Computed properties of AgGaGe5 (P4/mmm)

This crystal was modelled from AgGaAl5 (P4/mmm) by replacing Al by Ge.

r2SCAN: meta-GGA DFT (our DFT code), gave the structure
HSE06: hybrid DFT (our DFT code), relaxed for itself
PBEsol: plane-wave DFT (our DFT code), relaxed for itself
MACE-MPA-0: machine-learned potential, relaxed for itself

Computing times, on virtual CPUs of a shared AMD EPYC server
Method | k-points | One run
r2SCAN (our DFT code) | 9×9×5 | 38 s on 1 CPU
r2SCAN (GPAW) | 9×9×5 | not given
PBEsol (our DFT code) | 9×9×5 | 28 s on 1 CPU
LAK (VASP) | 9×9×5 | not given
HSE06 (our DFT code) | 7×7×4 | 39 s on 4 CPUs
HISS+SOC (our DFT code) | 7×7×4 | 80 s on 16 CPUs
MACE-MPA-0 | n/a | under 1 s on 1 CPU
One run is the wall time to compute the 7-atom cell from scratch, at fixed geometry with those k-points, plus any analysis of its bands, orbitals and charges, which differs between methods.

A machine-learned potential finds that this structure, once disturbed, distorts and gains at least 46 meV per atom. HSE06 tends to make a metal's bands too wide and its moments too large, so a GGA is often nearer to measurement. The density of states is a broadened average over interpolated bands, and can be 20% or more from the value at the Fermi level itself.

data_AgGaGe5
_symmetry_space_group_name_H-M 'P4/mmm'
_symmetry_Int_Tables_number 123
_cell_length_a 4.061
_cell_length_b 4.061
_cell_length_c 8.248
_cell_angle_alpha 90
_cell_angle_beta 90
_cell_angle_gamma 90
loop_
_atom_site_label
_atom_site_fract_x
_atom_site_fract_y
_atom_site_fract_z
Ge1 0.5 0.5 0.5
Ge2 0 0.5 0.2301
Ga1 0 0 0.5
Ag1 0 0 0

At 0 K, PBEsol finds a vibration that is very soft or unstable. In r2SCAN it is unstable against its elements.

Property | r2SCAN | HSE06 | PBEsol | MACE-MPA-0
Formation energy (eV/atom) | 0.443 | 0.386 | 0.231 | 0.251
Volume per atom (Å³) | 19.43 | 19.56 | 19.01 | 20.06
Bulk modulus (GPa) | n/a | 69 | 75 | n/a
Density of states at E_F (states/eV per atom) | 0.37 | 0.31 | 0.35 | n/a
Shear modulus (GPa) | n/a | 11 | n/a | n/a
Debye temperature from elasticity (K) | n/a | 162 | n/a | n/a
Highest phonon at Γ (cm⁻¹) | n/a | 158 | 162 | 134

It has no band gap in r2SCAN. It has none in HSE06 or HISS+SOC either.